Relaxed structures: Zr7C2N5

In Zr7C2N5, one N atom in 10 (site 1 of 3) was replaced by O, P or S. All runs used one cell of 28 atoms, in which the atoms and the lattice relaxed.

Zr7C2N5 (P-1), relaxed in r2SCAN:
{"group": "P-1", "cell": {"a": 3.269, "b": 5.665, "c": 9.804, "alpha": 95.55, "beta": 90.04, "gamma": 106.75}, "sites": [["C", "2i", 0.2126, 0.4254, 0.3554], ["N", "1f", 0.5, 0, 0.5], ["N", "2i", 0.0731, 0.1462, 0.7896], ["N", "2i", 0.3592, 0.7181, 0.9291], ["Zr", "1a", 0, 0, 0], ["Zr", "2i", 0.1453, 0.2904, 0.5718], ["Zr", "2i", 0.2832, 0.5664, 0.1437], ["Zr", "2i", 0.4282, 0.8569, 0.7126]]}

Zr7C2N5 (P-1), relaxed in PBEsol:
{"group": "P-1", "cell": {"a": 3.245, "b": 5.62, "c": 9.728, "alpha": 95.55, "beta": 90.04, "gamma": 106.75}, "sites": [["C", "2i", 0.2128, 0.4257, 0.3556], ["N", "1f", 0.5, 0, 0.5], ["N", "2i", 0.0731, 0.1463, 0.789], ["N", "2i", 0.3591, 0.7178, 0.9288], ["Zr", "1a", 0, 0, 0], ["Zr", "2i", 0.1447, 0.289, 0.5719], ["Zr", "2i", 0.2835, 0.5671, 0.1431], ["Zr", "2i", 0.4288, 0.8579, 0.7133]]}

Zr7C2N5 (P-1), relaxed in HSE06:
{"group": "P-1", "cell": {"a": 3.253, "b": 5.636, "c": 9.754, "alpha": 95.55, "beta": 90.04, "gamma": 106.76}, "sites": [["C", "2i", 0.2127, 0.4254, 0.3555], ["N", "1f", 0.5, 0, 0.5], ["N", "2i", 0.0729, 0.146, 0.7894], ["N", "2i", 0.3592, 0.718, 0.929], ["Zr", "1a", 0, 0, 0], ["Zr", "2i", 0.1453, 0.2904, 0.5719], ["Zr", "2i", 0.2832, 0.5663, 0.1435], ["Zr", "2i", 0.4283, 0.8569, 0.7127]]}

O substituting for N (site 1 of 3) in Zr7C2N5 (P-1), 1 in 10, relaxed in r2SCAN:
28
Lattice="5.4266 1.6352 -0.0014 -0.0007 6.543 0.0003 -0.9898 3.272 9.7514" pbc="T T T"
Zr 5.379 4.916 0.058
N 1.443 1.649 0.685
N 1.459 4.894 0.686
Zr 2.93 3.265 1.388
Zr 2.922 6.549 1.403
N 4.428 4.904 2.053
N 4.428 8.181 2.053
Zr 0.495 1.635 2.799
Zr 0.492 4.907 2.801
C 1.955 3.271 3.458
C 1.954 6.544 3.472
Zr 3.438 4.904 4.157
Zr 3.43 8.181 4.185
N -0.493 4.916 4.881
N -0.49 8.171 4.879
Zr 1.035 6.54 5.526
Zr 1.01 3.276 5.59
C 2.475 4.916 6.278
C 2.486 8.172 6.288
Zr 3.908 6.505 6.94
Zr 3.915 9.852 6.928
N 0.006 3.271 7.691
O 0.021 6.544 7.721
Zr 1.547 4.856 8.379
Zr 1.549 8.229 8.359
N 2.971 6.551 9.055
N 2.985 9.805 9.058
Zr 4.429 4.899 9.731

O substituting for N (site 1 of 3) in Zr7C2N5 (P-1), 1 in 10, relaxed in PBEsol:
28
Lattice="5.3811 1.6226 -0.002 -0.0013 6.4945 0.0002 -0.9828 3.2478 9.6772" pbc="T T T"
Zr 5.339 4.877 0.052
N 1.434 1.634 0.683
N 1.447 4.86 0.684
Zr 2.909 3.242 1.373
Zr 2.901 6.499 1.386
N 4.388 4.868 2.041
N 4.388 8.119 2.041
Zr 0.485 1.623 2.772
Zr 0.482 4.871 2.773
C 1.94 3.247 3.435
C 1.939 6.496 3.448
Zr 3.415 4.868 4.126
Zr 3.408 8.12 4.15
N -0.49 4.878 4.843
N -0.488 8.112 4.842
Zr 0.993 3.25 5.545
Zr 1.016 6.492 5.488
C 2.454 4.877 6.23
C 2.462 8.112 6.238
Zr 3.883 6.46 6.894
Zr 3.889 9.776 6.883
N 0.007 3.247 7.629
O 0.022 6.495 7.655
Zr 1.524 4.825 8.316
Zr 1.525 8.162 8.301
N 2.942 6.499 8.983
N 2.953 9.734 8.986
Zr 4.392 4.864 9.659

O substituting for N (site 1 of 3) in Zr7C2N5 (P-1), 1 in 10, relaxed in HSE06:
28
Lattice="5.3988 1.6277 -0.0009 0.0001 6.5104 0.0007 -0.9835 3.2562 9.7037" pbc="T T T"
Zr 5.35 4.893 0.057
N 1.434 1.642 0.683
N 1.453 4.868 0.684
Zr 2.916 3.249 1.38
Zr 2.91 6.517 1.394
N 4.407 4.88 2.045
N 4.407 8.141 2.044
Zr 0.493 1.627 2.785
Zr 0.49 4.883 2.788
C 1.945 3.256 3.441
C 1.946 6.512 3.456
Zr 3.421 4.88 4.137
Zr 3.414 8.141 4.167
N -0.49 4.892 4.856
N -0.486 8.131 4.855
Zr 1.031 6.508 5.5
Zr 1.005 3.26 5.565
C 2.463 4.892 6.246
C 2.474 8.132 6.257
Zr 3.889 6.473 6.908
Zr 3.896 9.804 6.896
N 0.005 3.255 7.653
O 0.021 6.512 7.684
Zr 1.542 4.832 8.341
Zr 1.544 8.189 8.32
N 2.957 6.52 9.011
N 2.973 9.756 9.014
Zr 4.406 4.874 9.681

P substituting for N (site 1 of 3) in Zr7C2N5 (P-1), 1 in 10, relaxed in r2SCAN:
28
Lattice="5.488 1.6532 0.0001 -0.0012 6.6169 -0.0001 -0.9982 3.3084 9.8754" pbc="T T T"
Zr 0.019 6.613 0
Zr 5.442 4.97 0.147
N 1.491 1.642 0.739
N 1.494 4.976 0.738
Zr 2.954 3.303 1.429
Zr 2.959 6.619 1.442
N 4.455 4.953 2.132
N 4.477 8.278 2.076
Zr 0.501 1.652 2.841
Zr 0.497 4.962 2.843
C 1.971 3.305 3.5
C 1.985 6.621 3.476
Zr 3.46 4.959 4.196
Zr 3.459 8.276 4.222
N 4.97 3.32 4.9
N 4.97 6.605 4.903
Zr 1.052 6.618 5.523
Zr 1.009 3.305 5.638
C 2.465 4.953 6.326
C 2.502 8.28 6.336
Zr 3.911 6.548 6.984
Zr 3.935 10 6.966
N 0.015 3.309 7.797
P 0.017 6.617 7.787
Zr 1.599 4.867 8.509
Zr 1.623 8.359 8.494
N 3.027 6.597 9.215
N 3.067 9.939 9.224

P substituting for N (site 1 of 3) in Zr7C2N5 (P-1), 1 in 10, relaxed in PBEsol:
28
Lattice="5.441 1.6403 -0.0004 -0.001 6.5646 0.0004 -0.9907 3.283 9.7977" pbc="T T T"
Zr 0.023 6.562 0.002
Zr 5.4 4.929 0.147
N 1.482 1.631 0.731
N 1.484 4.934 0.731
Zr 2.935 3.277 1.413
Zr 2.943 6.567 1.425
N 4.416 4.915 2.119
N 4.44 8.212 2.065
Zr 0.49 1.64 2.812
Zr 0.487 4.923 2.814
C 1.97 6.569 3.449
C 1.954 3.279 3.476
Zr 3.435 4.92 4.164
Zr 3.436 8.211 4.187
N 4.926 3.293 4.865
N 4.926 6.555 4.868
Zr 1.033 6.567 5.474
Zr 0.988 3.278 5.595
C 2.435 4.916 6.275
C 2.476 8.214 6.286
Zr 3.876 6.494 6.936
Zr 3.9 9.924 6.918
N 0.015 3.283 7.731
P 0.017 6.565 7.722
Zr 1.583 4.828 8.449
Zr 1.607 8.294 8.435
N 2.999 6.549 9.135
N 3.045 9.859 9.146

P substituting for N (site 1 of 3) in Zr7C2N5 (P-1), 1 in 10, relaxed in HSE06:
28
Lattice="5.4601 1.6453 0.0007 -0.001 6.5846 0 -0.9921 3.2924 9.8245" pbc="T T T"
Zr 0.019 6.579 0
Zr 5.412 4.949 0.146
N 1.484 1.635 0.735
N 1.488 4.951 0.735
Zr 2.939 3.288 1.419
Zr 2.946 6.586 1.433
N 4.435 4.927 2.123
N 4.456 8.238 2.067
Zr 0.5 1.644 2.825
Zr 0.495 4.938 2.828
C 1.962 3.288 3.483
C 1.976 6.589 3.46
Zr 3.443 4.935 4.174
Zr 3.443 8.236 4.2
N 4.945 3.304 4.875
N 4.945 6.573 4.879
Zr 1.048 6.586 5.493
Zr 1.004 3.288 5.611
C 2.453 4.929 6.294
C 2.489 8.239 6.303
Zr 3.89 6.516 6.95
Zr 3.914 9.952 6.932
P 0.019 6.585 7.746
N 0.014 3.293 7.756
Zr 1.593 4.842 8.469
Zr 1.616 8.319 8.455
N 3.012 6.564 9.166
N 3.053 9.891 9.173

S substituting for N (site 1 of 3) in Zr7C2N5 (P-1), 1 in 10, relaxed in r2SCAN:
28
Lattice="5.4856 1.6514 0.0007 -0.0008 6.6083 -0.001 -0.9961 3.3028 9.8613" pbc="T T T"
Zr 5.401 4.975 0.172
N 1.476 1.655 0.727
N 1.49 4.955 0.725
Zr 2.952 3.294 1.417
Zr 2.958 6.616 1.434
N 4.457 4.941 2.132
N 4.478 8.271 2.075
Zr 0.506 1.648 2.835
Zr 0.499 4.957 2.836
C 1.97 3.3 3.492
C 1.985 6.613 3.475
Zr 3.465 4.95 4.183
Zr 3.461 8.265 4.221
N 4.973 3.307 4.901
N 4.971 6.604 4.91
Zr 1.064 6.606 5.495
Zr 1.009 3.304 5.642
C 2.458 4.956 6.314
C 2.504 8.26 6.335
Zr 3.889 6.522 6.974
Zr 3.916 9.998 6.954
N 0.007 3.304 7.777
S 0.03 6.604 7.791
Zr 1.628 4.827 8.513
Zr 1.643 8.382 8.486
N 3.026 6.602 9.187
N 3.092 9.911 9.206
Zr -0.979 9.9 9.846

S substituting for N (site 1 of 3) in Zr7C2N5 (P-1), 1 in 10, relaxed in PBEsol:
28
Lattice="5.4372 1.638 -0.0004 -0.0015 6.5569 -0.0007 -0.9897 3.2776 9.7823" pbc="T T T"
Zr 5.364 4.93 0.164
N 1.467 1.641 0.719
N 1.48 4.919 0.718
Zr 2.931 3.269 1.403
Zr 2.939 6.564 1.417
N 4.416 4.905 2.118
N 4.437 8.204 2.063
Zr 0.493 1.636 2.807
Zr 0.488 4.918 2.806
C 1.968 6.561 3.447
C 1.951 3.274 3.468
Zr 3.437 4.912 4.153
Zr 3.436 8.2 4.182
N 4.927 3.281 4.863
N 4.925 6.552 4.871
Zr 1.042 6.556 5.454
Zr 0.988 3.277 5.594
C 2.43 4.916 6.265
C 2.477 8.197 6.283
Zr 3.859 6.473 6.925
Zr 3.886 9.919 6.905
N 0.01 3.278 7.713
S 0.026 6.553 7.723
Zr 1.605 4.799 8.445
Zr 1.619 8.307 8.425
N 2.994 6.551 9.108
N 3.057 9.834 9.125
Zr -0.972 9.827 9.773

S substituting for N (site 1 of 3) in Zr7C2N5 (P-1), 1 in 10, relaxed in HSE06:
28
Lattice="5.4564 1.6433 0.0014 -0.0005 6.5748 -0.0009 -0.9894 3.2862 9.8114" pbc="T T T"
Zr 5.368 4.953 0.168
N 1.466 1.648 0.724
N 1.484 4.93 0.722
Zr 2.938 3.278 1.409
Zr 2.946 6.581 1.424
N 4.435 4.915 2.123
N 4.455 8.231 2.066
Zr 0.505 1.64 2.818
Zr 0.498 4.932 2.822
C 1.96 3.283 3.475
C 1.976 6.579 3.459
Zr 3.448 4.926 4.162
Zr 3.445 8.223 4.201
N 4.948 3.29 4.876
N 4.946 6.571 4.886
Zr 1.058 6.574 5.468
Zr 1.003 3.287 5.616
C 2.446 4.931 6.283
C 2.491 8.218 6.303
Zr 3.869 6.49 6.941
Zr 3.896 9.946 6.923
N 0.007 3.288 7.737
S 0.032 6.57 7.75
Zr 1.636 8.339 8.446
Zr 1.621 4.803 8.474
N 3.011 6.569 9.141
N 3.076 9.862 9.157
Zr -0.975 9.848 9.795
